Relaxed structures from a DFT study of Sb on S's site in CdS (P63mc)

They can include metastable forms and reference structures, such as a clean host or a free molecule. Learned potentials proposed many of the starting structures, and made any amorphous part.

A periodic cell (Cd48S47Sb, charge +2, atomic moments summing to 0.5 μB), relaxed in r2SCAN+rVV10:
96
Lattice="0 0 13.4722 12.4308 7.1769 0 0 14.3539 0" pbc="T T T"
S 1.8 5.344 2.45
S 10.201 13.242 2.436
S 4.253 16.66 2.448
Sb 0.663 3.065 2.467
S 6.157 6.018 2.525
S 4.117 9.516 2.47
S 8.262 9.592 2.485
S 6.153 13.117 2.517
S 2.01 13.185 2.522
S 12.404 16.709 2.506
S 8.24 16.794 2.479
S 10.356 20.286 2.472
Cd 4.193 4.67 3.327
Cd 8.222 4.8 3.345
Cd 4.078 11.927 3.305
Cd 10.271 15.635 3.339
Cd 6.186 8.408 3.388
Cd 8.208 11.968 3.381
Cd 6.296 15.483 3.386
Cd 12.408 19.111 3.383
Cd 9.935 8.119 3.516
Cd 2.045 8.585 3.452
Cd 2.401 15.414 3.602
Cd 11.974 12.529 3.921
S 4.18 4.729 5.844
S 4.135 11.898 5.842
S 2.091 8.319 5.905
S 10.398 8.349 5.918
S 6.248 8.363 5.904
S 0.003 11.9 5.901
S 8.294 11.915 5.893
S 6.263 15.497 5.901
S 10.375 15.525 5.861
S 8.319 19.143 5.871
S 2.162 15.475 6.059
S 12.396 12.036 6.241
Cd 0.063 2.354 6.696
Cd 6.235 5.959 6.702
Cd 6.189 13.09 6.706
Cd 8.313 16.752 6.707
Cd 2.212 5.957 6.781
Cd 0.002 9.515 6.762
Cd 4.176 9.545 6.759
Cd 8.312 9.545 6.788
Cd 2.084 13.034 6.774
Cd 4.249 16.738 6.79
Cd 10.392 20.283 6.775
Cd 10.181 13.235 6.897
S 0.02 2.357 9.228
S 6.211 5.949 9.229
S 6.195 13.103 9.234
S 8.302 16.745 9.233
S 2.15 5.968 9.286
S 0.021 9.529 9.281
S 4.143 9.537 9.281
S 8.304 9.53 9.298
S 2.073 13.092 9.284
S 4.194 16.731 9.297
S 10.375 20.318 9.291
S 10.28 13.177 9.371
Cd 0.006 4.794 9.871
Cd 2.107 15.505 10.001
Cd 6.264 15.486 10.043
Cd 4.19 4.748 10.15
Cd 2.082 8.343 10.14
Cd 6.217 8.322 10.069
Cd 10.397 8.359 10.116
Cd 0 11.918 10.112
Cd 4.144 11.922 10.121
Cd 8.226 11.909 10.133
Cd 10.354 15.588 10.129
Cd 8.28 19.128 10.064
S 12.384 12.049 12.406
S 2.076 15.546 12.54
S 8.268 4.816 12.604
S 6.224 8.365 12.607
S 0.012 11.954 12.647
S 6.249 15.522 12.579
S 4.145 4.762 12.682
S 2.081 8.334 12.683
S 10.414 8.394 12.657
S 8.262 11.944 12.661
S 4.125 11.973 12.654
S 10.346 15.595 12.655
Cd 0.046 2.516 13.277
Cd 2.013 5.916 13.349
Cd 10.354 13.173 13.324
Cd 8.302 9.54 13.399
Cd 0.015 9.566 13.426
Cd 4.164 9.573 13.388
Cd 2.06 13.201 13.439
Cd 4.163 16.681 13.361
Cd 8.259 16.786 13.412
Cd 10.359 20.332 13.38
Cd 6.209 5.994 13.458
Cd 6.206 13.163 13.454

A periodic cell (Cd24S23Sb, charge +3), relaxed in r2SCAN+rVV10:
48
Lattice="8.2872 0 -6.7361 -4.1436 7.1769 -6.7361 4.1436 7.1769 6.7361" pbc="T T T"
Sb 4.231 8.109 -11.042
Cd 4.216 4.756 -9.955
Cd 1.291 8.28 -9.574
S 4.138 4.829 -7.487
S 1.99 8.367 -7.265
S 6.322 8.295 -7.168
Cd 4.167 9.512 -6.782
Cd 6.24 5.83 -6.571
Cd 2.071 5.926 -6.606
S 4.163 2.545 -4.32
S -2.232 6.319 -4.313
S 4.193 9.673 -4.236
S 6.52 13.559 -4.221
S 6.151 6.003 -4.073
S 1.974 6.07 -4.098
S 0.01 9.72 -4.111
S 8.273 9.653 -4.133
Cd 2.136 8.492 -3.384
Cd 4.048 4.86 -3.277
Cd 6.198 8.442 -3.343
Cd 3.959 11.953 -3.33
Cd 0.077 4.746 -3.191
Cd 8.303 5.273 -3.146
Cd -1.464 8.324 -2.778
S 2.21 1.206 -1.071
S 10.272 8.313 -0.99
S 2.016 8.369 -0.857
S 4.21 11.963 -0.863
S 4.093 4.791 -0.778
S 6.195 8.36 -0.823
S 0.013 12.035 -0.779
S -0.045 4.597 -0.705
S 8.273 4.739 -0.742
Cd 0.015 2.094 -0.191
Cd 2.152 13.215 -0.182
Cd 1.992 5.976 -0.068
Cd 4.109 9.541 -0.096
Cd 8.287 9.557 -0.127
Cd 6.163 5.974 -0.022
Cd 10.327 5.997 -0.044
Cd 4.014 2.465 0.13
Cd 0.111 9.693 0.107
S 4.037 9.706 2.436
S 2.084 5.958 2.47
S 6.238 6.114 2.505
Cd 6.161 8.564 3.136
Cd 2.067 8.372 3.233
Cd 4.18 4.95 3.437

A periodic cell (Cd24S23Sb, charge +3), relaxed in r2SCAN+rVV10:
48
Lattice="8.2872 0 -6.7361 -4.1436 7.1769 -6.7361 4.1436 7.1769 6.7361" pbc="T T T"
Cd 1.655 8.175 -10.017
Cd 6.512 7.856 -9.507
S 4.144 4.766 -7.571
S 2.164 8.362 -7.613
S 6.285 8.313 -7.162
Cd 2.078 5.951 -6.789
Cd 4.169 9.601 -6.777
Cd 6.294 13.201 -6.701
Cd 6.208 5.802 -6.625
Cd 8.38 9.619 -6.581
S 4.137 2.469 -4.308
Sb 9.62 3.028 -4.317
S -2.189 6.014 -4.314
S 1.982 5.989 -4.265
S -0.348 9.559 -4.323
S 3.936 9.632 -4.241
S 6.226 13.114 -4.192
S 6.043 5.997 -4.139
S 8.231 9.491 -4.079
Cd -0.094 4.739 -3.611
Cd 5.995 8.453 -3.422
Cd 4.105 11.986 -3.373
Cd 3.987 4.778 -3.298
Cd 2.033 8.295 -3.346
Cd 0.094 11.948 -3.283
Cd 8.273 11.928 -3.335
Cd 10.373 8.682 -3.138
Cd 8.06 5.512 -2.904
S 2.181 1.139 -1.06
S -0.099 4.829 -1.065
S 6.227 8.334 -0.896
S 2.018 8.377 -0.851
S 4.145 11.954 -0.853
S 4.057 4.759 -0.787
S -0.011 11.926 -0.807
S 10.519 8.433 -0.68
S 8.279 4.874 -0.59
Cd 4.195 2.329 -0.168
Cd 0.27 2.497 -0.175
Cd 1.941 5.973 -0.168
Cd 4.15 9.545 -0.148
Cd 8.29 9.538 -0.105
Cd 2.076 13.181 -0.13
Cd 6.073 6 0.027
S 1.898 5.488 2.422
S 4.075 9.497 2.394
S 6.167 5.978 2.526
Cd 6.194 8.41 3.171

A periodic cell (Cd24S23Sb, charge +2, atomic moments summing to 0.5 μB), relaxed in r2SCAN+rVV10:
48
Lattice="8.2872 0 -6.7361 -4.1436 7.1769 -6.7361 4.1436 7.1769 6.7361" pbc="T T T"
Cd 2.461 7.64 -9.663
S 4.157 4.849 -7.598
S 6.184 8.447 -7.568
S 2.028 8.262 -7.339
Cd 6.209 13.105 -6.753
Cd 6.199 6.047 -6.729
Cd 4.085 9.589 -6.741
Cd 2.054 5.835 -6.601
Sb 7.092 2.64 -4.428
S 4.568 2.555 -4.299
S -2.103 6.001 -4.264
S 6.131 6.249 -4.222
S 8.415 9.503 -4.218
S 4.129 9.579 -4.226
S 0.053 9.65 -4.221
S 6.191 12.812 -4.245
S 2.043 5.962 -4.111
Cd 2.277 1.21 -3.37
Cd -0.049 4.749 -3.446
Cd 2.109 8.379 -3.383
Cd 8.374 11.848 -3.377
Cd 4.179 4.934 -3.337
Cd 8.197 5.17 -3.338
Cd 6.245 8.597 -3.318
Cd 4.04 11.893 -3.294
Cd -1.621 8.17 -3.218
S 8.266 4.775 -0.878
S -0.037 4.894 -0.912
S 10.299 8.289 -0.928
S 2.052 8.378 -0.851
S 2.081 1.258 -0.845
S 4.184 4.804 -0.834
S 6.214 8.412 -0.799
S 4.12 11.946 -0.786
S 0.011 11.978 -0.839
Cd -0.078 2.454 -0.475
Cd 2.089 5.981 -0.084
Cd 8.289 9.624 -0.131
Cd 2.063 13.195 -0.065
Cd 4.135 2.446 -0.011
Cd 6.24 6.014 -0.007
Cd 4.104 9.547 0.007
Cd 0.012 9.598 -0.002
S 2.089 5.891 2.454
S 6.258 6.045 2.525
S 4.304 9.526 2.551
Cd 2.198 8.28 3.254
Cd 4.188 4.851 3.39

A periodic cell (Cd24S23Sb, charge +3), relaxed in HSE06:
48
Lattice="8.2872 0 -6.7361 -4.1436 7.1769 -6.7361 4.1436 7.1769 6.7361" pbc="T T T"
Cd 4.225 4.746 -10.086
Cd 2.433 8.012 -9.869
S 4.147 4.886 -7.582
S 6.213 8.345 -7.484
S 2.083 8.374 -7.485
Cd 6.261 5.913 -6.705
Cd 2.08 5.997 -6.659
Cd 0.005 9.589 -6.703
Cd 4.143 9.552 -6.688
Cd 8.24 9.595 -6.638
Cd 6.241 13.114 -6.575
Sb 6.565 2.701 -5.103
S 4.18 2.626 -4.438
S -2.101 6.02 -4.246
S 6.226 6.019 -4.183
S 2.099 6.092 -4.154
S 0.036 9.619 -4.175
S 4.134 9.57 -4.173
S 8.326 9.517 -4.083
S 6.215 12.959 -4.098
Cd 0.02 4.909 -3.507
Cd 2.436 1.036 -3.434
Cd 6.154 8.398 -3.356
Cd 4.118 4.923 -3.299
Cd 0.055 11.968 -3.256
Cd 2.1 8.446 -3.248
Cd 4.141 11.867 -3.201
Cd 8.336 5.358 -3.142
Cd -1.628 8.164 -3.147
Cd 0.106 2.366 -1.235
S 0.016 4.826 -0.952
S 2.209 1.136 -0.925
S 4.174 4.76 -0.816
S 8.346 4.777 -0.776
S 6.118 8.255 -0.827
S -0.021 11.962 -0.758
S 2.04 8.388 -0.694
S 4.174 11.92 -0.691
S 10.391 8.46 -0.399
Cd 8.015 9.686 -0.315
Cd 2.093 5.932 -0.091
Cd 2.069 13.132 -0.04
Cd 6.243 5.881 0.065
Cd 4.148 9.538 0.059
S 2.154 5.914 2.485
S 6.279 5.885 2.573
S 4.359 9.555 2.708
Cd 2.188 8.353 2.823

A periodic cell (Cd24S23Sb, charge +2, net moment 1 μB), relaxed in HSE06:
48
Lattice="8.2872 0 -6.7361 -4.1436 7.1769 -6.7361 4.1436 7.1769 6.7361" pbc="T T T"
Cd 4.152 4.848 -10.091
Cd 1.762 8.268 -9.954
S 4.151 4.764 -7.584
S 2.116 8.389 -7.541
S 6.265 8.344 -7.423
Cd 2.099 5.968 -6.763
Cd 6.214 5.918 -6.734
Cd 0.017 9.534 -6.681
Cd 4.19 9.55 -6.711
Cd 6.287 13.138 -6.714
Sb 8.866 2.836 -4.376
S 4.151 2.43 -4.265
S -2.119 6.021 -4.29
S 2.138 5.992 -4.242
S 6.095 6.078 -4.205
S 0.153 9.437 -4.172
S 8.253 9.627 -4.208
S 4.132 9.656 -4.183
S 6.231 13.215 -4.198
Cd 0.007 4.868 -3.612
Cd 2.09 1.238 -3.373
Cd 6.165 8.479 -3.366
Cd 4.104 12.036 -3.386
Cd 4.113 4.767 -3.304
Cd 2.211 8.31 -3.273
Cd 0.011 11.783 -3.335
Cd -1.782 8.216 -3.143
Cd 7.996 5.377 -2.9
S -0.103 4.831 -1.086
S 2.089 1.249 -0.863
S 10.329 8.313 -0.921
S 4.145 12.001 -0.851
S 4.134 4.739 -0.789
S 6.22 8.344 -0.849
S 0.004 11.934 -0.837
S 2.103 8.274 -0.738
S 8.241 4.846 -0.568
Cd -0.068 2.463 -0.307
Cd 1.967 5.835 -0.137
Cd 4.161 9.594 -0.107
Cd 8.277 9.554 -0.067
Cd 2.059 13.209 -0.092
Cd 0.071 9.562 0.001
Cd 6.083 6.03 0.137
S 1.769 5.002 2.362
S 4.211 9.602 2.436
S 6.097 6.01 2.634
Cd 2.107 8.878 3.416

A periodic cell (Cd24S23Sb, charge +1, net moment 2 μB), relaxed in HSE06:
48
Lattice="8.2872 0 -6.7361 -4.1436 7.1769 -6.7361 4.1436 7.1769 6.7361" pbc="T T T"
Cd 4.156 4.787 -10.09
Cd 1.754 8.251 -9.935
S 4.147 4.789 -7.568
S 6.214 8.361 -7.606
S 2.078 8.36 -7.489
Cd 4.166 9.597 -6.759
Cd 2.073 5.938 -6.708
Cd 6.206 5.971 -6.728
Cd 6.231 13.181 -6.714
S 4.127 2.447 -4.244
Sb 8.31 2.434 -4.227
S -2.024 5.863 -4.24
S 2.065 5.989 -4.182
S 6.154 6.083 -4.207
S 0.049 9.601 -4.195
S 4.141 9.595 -4.23
S 8.272 9.591 -4.219
S 6.227 13.169 -4.183
Cd 0.053 4.726 -3.364
Cd 4.146 4.826 -3.354
Cd -1.79 8.157 -3.358
Cd 2.117 8.377 -3.363
Cd 4.133 11.957 -3.383
Cd 6.2 8.452 -3.349
Cd 8.191 5.024 -3.228
S 2.189 1.127 -0.925
S 10.338 8.356 -0.891
S 4.168 11.94 -0.853
S -0.008 4.756 -0.816
S 4.126 4.783 -0.831
S 2.054 8.362 -0.832
S 6.209 8.376 -0.824
S -0.016 11.968 -0.818
S 8.275 4.837 -0.739
Cd 0.075 2.283 -0.371
Cd 4.146 2.417 0.021
Cd 2.058 5.976 -0.004
Cd 6.165 5.995 0.021
Cd -0.009 9.573 -0.014
Cd 4.128 9.56 -0.018
Cd 8.288 9.572 -0.049
Cd 2.092 13.11 -0.039
S 2.042 5.969 2.532
S 6.198 5.958 2.543
S 4.145 9.535 2.525
Cd 2.043 8.371 3.296
Cd 6.227 8.351 3.274
Cd 4.113 4.814 3.396

A periodic cell (Cd24S23Sb, charge -1), relaxed in HSE06:
48
Lattice="8.2872 0 -6.7361 -4.1436 7.1769 -6.7361 4.1436 7.1769 6.7361" pbc="T T T"
Cd 4.169 4.847 -10.099
Cd 1.971 8.325 -10.044
S 4.159 4.78 -7.561
S 2.005 8.341 -7.491
S 6.251 8.329 -7.482
Cd 4.129 9.554 -6.837
Cd 2.067 5.943 -6.74
Cd 6.242 5.935 -6.679
Cd -0.061 9.543 -6.684
Cd 6.22 13.188 -6.681
S 4.152 9.564 -4.265
S 4.08 2.386 -4.236
Sb 8.294 2.395 -4.195
S -2.023 5.941 -4.236
S 2.142 5.967 -4.21
S 6.208 6.043 -4.157
S 0.081 9.556 -4.162
S 8.286 9.632 -4.203
S 6.174 13.101 -4.159
Cd 4.198 4.746 -3.361
Cd 0.057 4.794 -3.445
Cd 2.141 8.353 -3.38
Cd 6.217 8.433 -3.386
Cd 4.102 11.915 -3.385
Cd 8.324 4.906 -3.295
Cd -1.965 8.312 -3.294
S 2.082 1.173 -0.921
S -0.01 4.816 -0.933
S 10.321 8.344 -0.919
S 4.124 4.752 -0.823
S 2.068 8.36 -0.842
S 6.205 8.368 -0.846
S 4.125 11.948 -0.845
S -0.024 11.969 -0.829
S 8.283 4.827 -0.75
Cd -0.014 2.395 -0.128
Cd 2.041 5.951 -0.018
Cd 6.178 5.976 0.003
Cd 0.01 9.579 0.003
Cd 4.134 9.559 -0.026
Cd 8.302 9.55 -0.024
Cd 2.054 13.175 -0.024
S 6.182 5.946 2.533
S 2.107 6.057 2.503
S 4.153 9.58 2.498
Cd 6.197 8.34 3.303
Cd 2.067 8.427 3.307
Cd 4.096 4.77 3.367

A periodic cell (Cd24S23Sb, net moment 1 μB), relaxed in HSE06:
48
Lattice="8.2872 0 -6.7361 -4.1436 7.1769 -6.7361 4.1436 7.1769 6.7361" pbc="T T T"
Cd 4.199 4.81 -10.094
Cd 1.852 8.251 -9.926
S 4.164 4.784 -7.565
S 6.254 8.33 -7.466
S 2.046 8.371 -7.454
Cd 4.176 9.582 -6.781
Cd 2.085 5.941 -6.728
Cd 6.244 5.926 -6.678
Cd -0.061 9.563 -6.68
S -2.009 5.892 -4.262
S 4.161 2.409 -4.247
Sb 8.341 2.411 -4.243
S 2.118 5.979 -4.204
S 6.168 6.075 -4.163
S -0.014 9.55 -4.158
S 4.125 9.595 -4.227
S 8.289 9.609 -4.208
S 6.235 13.147 -4.182
Cd 0.065 4.75 -3.438
Cd 2.087 8.373 -3.382
Cd 6.202 8.461 -3.375
Cd 4.129 11.959 -3.393
Cd 4.173 4.782 -3.344
Cd 8.221 4.957 -3.247
Cd -1.965 8.185 -3.241
S 2.104 1.182 -0.931
S -0.01 4.805 -0.923
S 10.32 8.34 -0.947
S 4.151 11.969 -0.859
S 4.126 4.761 -0.816
S 2.071 8.363 -0.845
S 6.208 8.376 -0.84
S -0.01 11.969 -0.836
S 8.284 4.834 -0.728
Cd -0.024 2.371 -0.211
Cd 8.303 9.552 -0.06
Cd 2.068 13.176 -0.053
Cd 2.038 5.96 -0.028
Cd 6.17 5.99 0.01
Cd 10.383 6.016 0.016
Cd 0.025 9.585 0
Cd 4.135 9.576 -0.047
S 2.054 5.976 2.505
S 6.19 5.961 2.538
S 4.165 9.543 2.483
Cd 2.069 8.374 3.267
Cd 6.234 8.36 3.287
Cd 4.106 4.779 3.368

A periodic cell (Cd24S23Sb, charge +1), relaxed in HSE06:
48
Lattice="8.2872 0 -6.7361 -4.1436 7.1769 -6.7361 4.1436 7.1769 6.7361" pbc="T T T"
Cd 4.079 4.927 -10.134
S 4.139 4.769 -7.615
S 6.258 8.32 -7.474
S 2.13 8.401 -7.541
Cd 2.084 5.98 -6.802
Cd 6.214 5.909 -6.734
Cd 0.024 9.515 -6.675
Cd 6.249 13.155 -6.706
Cd 4.197 9.507 -6.638
Sb 8.775 2.73 -4.36
S 4.146 2.448 -4.267
S -2.098 5.974 -4.297
S 2.093 6.036 -4.269
S 6.05 6.09 -4.202
S 0.215 9.438 -4.165
S 8.239 9.684 -4.227
S 6.221 13.428 -4.181
S 4.196 9.683 -4.114
Cd 0.018 4.846 -3.578
Cd 2.132 1.196 -3.409
Cd 4.139 12.118 -3.413
Cd 6.23 1.49 -3.282
Cd 4.039 4.788 -3.341
Cd 6.231 8.454 -3.329
Cd 10.37 8.9 -3.333
Cd -0.099 11.777 -3.347
Cd -1.795 8.236 -3.243
Cd 2.258 8.335 -3.235
Cd 7.725 4.919 -2.882
S -0.098 4.79 -1.061
S 2.138 1.196 -0.913
S 10.344 8.325 -0.942
S 4.143 11.976 -0.87
S 4.111 4.728 -0.807
S 6.236 8.337 -0.815
S -0.031 11.929 -0.83
S 2.103 8.231 -0.7
S 8.218 4.806 -0.509
Cd -0.001 2.402 -0.284
Cd 4.16 9.58 -0.1
Cd 8.306 9.566 -0.058
Cd 2.051 13.178 -0.095
Cd 1.949 5.779 -0.027
Cd 0.048 9.537 -0.026
Cd 6.065 6.009 0.139
S 1.665 4.989 2.437
S 4.223 9.583 2.444
S 6.051 5.97 2.636

A periodic cell (Cd24S23Sb, charge +2, net moment 3 μB), relaxed in HSE06:
48
Lattice="8.2872 0 -6.7361 -4.1436 7.1769 -6.7361 4.1436 7.1769 6.7361" pbc="T T T"
Cd 4.167 4.768 -10.074
Cd 1.695 8.157 -9.958
S 4.149 4.787 -7.562
S 2.072 8.36 -7.53
S 6.233 8.382 -7.532
Cd 2.08 5.946 -6.714
Cd 6.196 5.972 -6.74
Cd 4.146 9.574 -6.747
Cd 6.244 13.145 -6.737
S 4.137 2.438 -4.238
Sb 8.305 2.398 -4.25
S -2.068 5.957 -4.23
S 2.09 6.008 -4.193
S 6.19 6.017 -4.216
S 0.063 9.619 -4.214
S 4.157 9.588 -4.235
S 8.288 9.574 -4.192
S 6.24 13.119 -4.212
Cd 0.038 4.789 -3.426
Cd 2.132 8.388 -3.363
Cd 6.202 8.424 -3.363
Cd 4.145 11.938 -3.357
Cd 4.139 4.811 -3.345
Cd 0.054 11.994 -3.333
Cd 8.315 5.272 -3.224
Cd -1.643 8.16 -3.215
S 2.129 1.178 -0.863
S 0.002 4.841 -0.866
S 10.318 8.344 -0.871
S 4.154 4.788 -0.834
S 8.288 4.799 -0.805
S 2.071 8.393 -0.839
S 6.208 8.364 -0.841
S 0.009 11.967 -0.823
S 4.163 11.956 -0.835
Cd 0.003 2.393 -0.558
Cd 2.1 6.008 -0.054
Cd 4.153 2.426 -0.003
Cd 6.193 5.995 0.016
Cd 0.033 9.595 0.025
Cd 4.148 9.566 -0.012
Cd 8.259 9.574 -0.045
Cd 2.093 13.133 -0.038
S 2.144 5.994 2.491
S 6.252 5.985 2.537
S 4.162 9.575 2.539
Cd 2.077 8.396 3.305
Cd 6.226 8.367 3.314

A periodic cell (Cd24S23Sb, charge +3), relaxed in DD-RSH-CAM:
48
Lattice="8.2872 0 -6.7361 -4.1436 7.1769 -6.7361 4.1436 7.1769 6.7361" pbc="T T T"
Cd 4.224 4.744 -10.087
Cd 2.434 8.008 -9.865
S 4.147 4.888 -7.583
S 6.21 8.344 -7.483
S 2.081 8.377 -7.483
Cd 6.263 5.913 -6.703
Cd 2.082 5.999 -6.657
Cd 0.003 9.589 -6.7
Cd 4.142 9.553 -6.686
Cd 8.236 9.596 -6.633
Cd 6.24 13.117 -6.575
Sb 6.563 2.71 -5.124
S 4.2 2.622 -4.443
S -2.105 6.023 -4.247
S 6.224 6.017 -4.181
S 2.099 6.095 -4.152
S 0.037 9.619 -4.173
S 4.131 9.571 -4.172
S 8.325 9.513 -4.076
S 6.213 12.957 -4.097
Cd 0.019 4.908 -3.513
Cd 2.443 1.038 -3.436
Cd 6.15 8.398 -3.357
Cd 4.118 4.92 -3.3
Cd 0.054 11.968 -3.256
Cd -1.64 8.172 -3.151
Cd 2.1 8.448 -3.242
Cd 4.139 11.867 -3.198
Cd 8.335 5.348 -3.147
Cd 0.109 2.368 -1.242
S 0.016 4.827 -0.958
S 2.209 1.135 -0.925
S 4.175 4.759 -0.817
S 8.348 4.775 -0.777
S 6.117 8.251 -0.827
S -0.023 11.963 -0.757
S 2.039 8.39 -0.684
S 4.175 11.919 -0.685
S 10.392 8.466 -0.401
Cd 8.017 9.685 -0.32
Cd 2.093 5.931 -0.092
Cd 2.07 13.133 -0.041
Cd 6.244 5.878 0.065
Cd 4.151 9.537 0.066
S 2.155 5.91 2.483
S 6.279 5.886 2.575
S 4.365 9.552 2.713
Cd 2.19 8.35 2.826

A periodic cell (Cd24S23Sb, charge +2, net moment 1 μB), relaxed in DD-RSH-CAM:
48
Lattice="8.2872 0 -6.7361 -4.1436 7.1769 -6.7361 4.1436 7.1769 6.7361" pbc="T T T"
Cd 4.149 4.847 -10.092
Cd 1.773 8.275 -9.958
S 4.151 4.762 -7.585
S 2.117 8.39 -7.541
S 6.267 8.343 -7.412
Cd 2.1 5.969 -6.764
Cd 6.213 5.917 -6.732
Cd 0.019 9.534 -6.68
Cd 4.189 9.55 -6.708
Cd 6.287 13.135 -6.711
Sb 8.876 2.847 -4.378
S 4.153 2.43 -4.266
S -2.122 6.019 -4.293
S 2.14 5.994 -4.242
S 6.093 6.079 -4.203
S 0.152 9.435 -4.17
S 8.252 9.624 -4.207
S 4.128 9.658 -4.182
S 6.23 13.217 -4.196
Cd 0.007 4.868 -3.62
Cd 2.091 1.241 -3.374
Cd 6.162 8.481 -3.369
Cd 4.103 12.037 -3.388
Cd 4.112 4.766 -3.304
Cd 2.212 8.31 -3.27
Cd 0.007 11.783 -3.336
Cd -1.771 8.204 -3.131
Cd 7.997 5.398 -2.889
S -0.106 4.834 -1.094
S 2.089 1.251 -0.862
S 6.221 8.34 -0.852
S 10.322 8.305 -0.927
S 4.145 12.002 -0.852
S 4.135 4.739 -0.787
S 0.003 11.934 -0.838
S 2.105 8.272 -0.733
S 8.239 4.847 -0.559
Cd -0.073 2.461 -0.328
Cd 1.965 5.832 -0.137
Cd 4.163 9.594 -0.109
Cd 8.276 9.553 -0.068
Cd 2.058 13.21 -0.095
Cd 0.073 9.563 0.002
Cd 6.082 6.03 0.143
S 1.761 5.003 2.364
S 4.211 9.601 2.434
S 6.094 6.011 2.64
Cd 2.107 8.862 3.408

A periodic cell (Cd24S23Sb, charge +1, net moment 2 μB), relaxed in DD-RSH-CAM:
48
Lattice="8.2872 0 -6.7361 -4.1436 7.1769 -6.7361 4.1436 7.1769 6.7361" pbc="T T T"
Cd 4.156 4.785 -10.09
Cd 1.737 8.243 -9.926
S 4.146 4.79 -7.569
S 6.212 8.362 -7.606
S 2.079 8.36 -7.483
Cd 4.167 9.597 -6.756
Cd 2.073 5.937 -6.707
Cd 6.205 5.972 -6.729
Cd 6.233 13.181 -6.714
Sb 8.31 2.438 -4.23
S 4.126 2.45 -4.247
S -2.023 5.856 -4.242
S 2.064 5.99 -4.181
S 6.149 6.086 -4.209
S 0.052 9.603 -4.194
S 4.142 9.595 -4.229
S 8.272 9.59 -4.219
S 6.228 13.168 -4.182
Cd 0.054 4.725 -3.363
Cd 4.144 4.827 -3.355
Cd -1.773 8.144 -3.355
Cd 2.118 8.378 -3.363
Cd 4.134 11.956 -3.384
Cd 6.199 8.454 -3.348
Cd 8.188 5.048 -3.216
S 2.197 1.123 -0.93
S 10.334 8.354 -0.893
S 4.169 11.939 -0.854
S -0.009 4.756 -0.814
S 4.126 4.783 -0.831
S 2.054 8.363 -0.832
S 6.208 8.375 -0.823
S -0.016 11.968 -0.817
S 8.275 4.838 -0.73
Cd 0.078 2.279 -0.396
Cd 8.287 9.573 -0.051
Cd 4.148 2.418 0.022
Cd 2.059 5.977 -0.006
Cd 6.163 5.996 0.023
Cd -0.01 9.573 -0.015
Cd 4.128 9.56 -0.017
Cd 2.093 13.108 -0.041
S 2.042 5.967 2.531
S 6.199 5.957 2.544
S 4.144 9.534 2.527
Cd 2.042 8.37 3.294
Cd 6.228 8.351 3.27
Cd 4.114 4.816 3.397

A periodic cell (Cd24S23Sb, charge -1), relaxed in DD-RSH-CAM:
48
Lattice="8.2872 0 -6.7361 -4.1436 7.1769 -6.7361 4.1436 7.1769 6.7361" pbc="T T T"
Cd 4.171 4.85 -10.1
Cd 1.954 8.318 -10.031
S 4.16 4.778 -7.563
S 2 8.34 -7.477
S 6.256 8.326 -7.47
Cd 4.13 9.555 -6.845
Cd 2.07 5.942 -6.74
Cd 6.242 5.931 -6.674
Cd -0.065 9.546 -6.678
Cd 6.224 13.194 -6.676
S 4.153 9.566 -4.268
S 4.071 2.383 -4.238
Sb 8.297 2.397 -4.197
S -2.016 5.93 -4.239
S 2.142 5.963 -4.208
S 6.2 6.054 -4.154
S 0.092 9.557 -4.157
S 8.285 9.634 -4.203
S 6.169 13.093 -4.154
Cd 4.199 4.741 -3.362
Cd 0.059 4.787 -3.444
Cd 2.146 8.349 -3.382
Cd 6.217 8.439 -3.386
Cd 4.096 11.915 -3.386
Cd 8.321 4.925 -3.286
Cd -1.95 8.301 -3.285
S 2.091 1.17 -0.931
S -0.01 4.82 -0.936
S 10.314 8.341 -0.928
S 4.124 4.753 -0.824
S 2.07 8.36 -0.844
S 6.206 8.37 -0.845
S 4.126 11.949 -0.844
S -0.024 11.97 -0.829
S 8.286 4.835 -0.735
Cd -0.014 2.39 -0.15
Cd 2.041 5.952 -0.022
Cd 6.176 5.978 0.002
Cd 0.014 9.581 0.002
Cd 4.135 9.559 -0.03
Cd 8.302 9.55 -0.025
Cd 2.054 13.176 -0.026
S 6.178 5.946 2.532
S 2.11 6.064 2.499
S 4.151 9.578 2.491
Cd 6.191 8.339 3.299
Cd 2.066 8.429 3.302
Cd 4.092 4.771 3.368

A periodic cell (Cd24S23Sb, net moment 1 μB), relaxed in DD-RSH-CAM:
48
Lattice="8.2872 0 -6.7361 -4.1436 7.1769 -6.7361 4.1436 7.1769 6.7361" pbc="T T T"
Cd 4.199 4.809 -10.094
Cd 1.842 8.245 -9.919
S 4.164 4.785 -7.565
S 6.256 8.328 -7.459
S 2.045 8.37 -7.448
Cd 4.176 9.582 -6.781
Cd 2.085 5.94 -6.727
Cd 6.244 5.925 -6.677
Cd -0.06 9.564 -6.678
S -2.008 5.887 -4.265
S 4.16 2.409 -4.249
Sb 8.346 2.414 -4.247
S 2.119 5.98 -4.204
S 6.164 6.079 -4.162
S -0.014 9.549 -4.156
S 4.124 9.595 -4.229
S 8.288 9.61 -4.208
S 6.234 13.145 -4.18
Cd 0.067 4.749 -3.441
Cd 2.088 8.373 -3.383
Cd 6.201 8.464 -3.374
Cd 4.128 11.957 -3.394
Cd 4.171 4.782 -3.345
Cd 8.219 4.974 -3.238
Cd -1.952 8.173 -3.232
S 10.316 8.338 -0.951
S 2.108 1.181 -0.935
S -0.01 4.809 -0.926
S 4.152 11.97 -0.859
S 4.126 4.761 -0.816
S 2.072 8.363 -0.845
S 6.207 8.376 -0.839
S -0.01 11.968 -0.836
S 8.284 4.836 -0.72
Cd -0.024 2.371 -0.234
Cd 8.302 9.553 -0.061
Cd 2.069 13.176 -0.056
Cd 2.039 5.961 -0.029
Cd 6.168 5.991 0.011
Cd 10.385 6.016 0.018
Cd 0.027 9.585 0.001
Cd 4.135 9.577 -0.047
S 2.054 5.975 2.504
S 6.19 5.96 2.539
S 4.164 9.543 2.482
Cd 2.069 8.374 3.264
Cd 6.233 8.36 3.284
Cd 4.106 4.779 3.368
